Crystal record: Rb2CsIrO6 (Fm-3m)

This crystal was built from Rb2NaIrO6 (Fm-3m) by replacing Na by Cs.

How was it computed?
Structure relaxed by r2SCAN in the program VASP. Also run on that structure: G0W0@r2SCAN (VASP).

Computing times, on virtual CPUs of a shared Intel Xeon server
Method | k-points | One run
r2SCAN (VASP) | 6×6×6 | 5.3 min on 1 CPU
MS0 (VASP) | 6×6×6 | 4 min on 1 CPU
mBJ (VASP) | 6×6×6 | 19 min on 1 CPU
HSE06 (VASP) | 3×3×3 | 9.5 min on 8 CPUs
SCAN0 (VASP) | 3×3×3 | 2.3 min on 12 CPUs
G0W0@r2SCAN (VASP) | 4×4×4 | 16 min on 16 CPUs
evGW0@PBEsol (VASP) | 2×2×2 | 5.5 min on 8 CPUs
One run is the wall time to compute the 10-atom cell from scratch, at fixed geometry with those k-points, plus any analysis of its bands, orbitals and charges, which differs between methods. Semilocal runs correct the energies, forces and stresses of HSE06 (VASP) for a coarse k-mesh, and a single run's time leaves them out.

A machine-learned potential finds that this structure, once disturbed, distorts and gains at least 35 meV per atom. The G0W0@r2SCAN gap is rough, as its basis and k-mesh aren't fully converged. Spin-orbit coupling is left out of the properties listed below, though the crystal holds Ir. Optical values are for the mean permittivity over polarisations, from direct transitions, broadened by 0.1 eV or more, and lack excitons, local fields and phonons. They have a k-mesh of their own (10×10×10), which can leave them a few per cent off. For G0W0@r2SCAN they come from the transitions of r2SCAN, all moved by the difference between the direct gaps, which can jump by a few tenths of an eV where that gap changes its k-point or its bands. The onset of absorption is not the band gap. In tests on known crystals, it was typically 23% too low in PBEsol and 8% too low in r2SCAN.

Where are the atoms?
The crystal is cubic (Fm-3m). Its primitive cell in extended XYZ format, in Å:
10
Lattice="0 4.678 4.678 4.678 0 4.678 4.678 4.678 0" pbc="T T T"
O 2.83 4.678 4.678
O 6.526 4.678 4.678
O 4.678 2.83 4.678
O 4.678 6.526 4.678
O 4.678 4.678 2.83
O 4.678 4.678 6.526
Cs 0 0 0
Rb 2.339 2.339 2.339
Rb 7.017 7.017 7.017
Ir 4.678 4.678 4.678

What does the calculation predict?
Method | Band gap (eV) | Formation energy (eV/atom) | Volume per atom (Å³) | Onset of strong absorption (10 per μm), in eV
r2SCAN | 0.61 | −1.012 | 20.47 | 1.59
G0W0@r2SCAN | 2.15 | n/a | n/a | 3.04

In r2SCAN the gap is nearly direct; the valence edge is mainly O p; the conduction edge is mainly Ir d and O p. In GPAW, PBEsol gives an onset of strong absorption (10 per μm) of 1.60 eV (while in VASP it gives 1.45 eV). The self-consistent evGW0@PBEsol in the program VASP gives a band gap of 2.32 eV. The hybrid HSE06 in the program VASP disagrees on the formation energy, giving −0.697 eV/atom. LDA in the program Quantum ESPRESSO disagrees on the volume per atom, giving 18.80 Å³. The Bethe-Salpeter method G0W0+BSE in the program VASP has no result, as its attraction between an electron and a hole came out nearly as large as the gap, or larger.

What is known of its stability?
At 0 K, PBEsol in the program VASP finds it unstable against strain.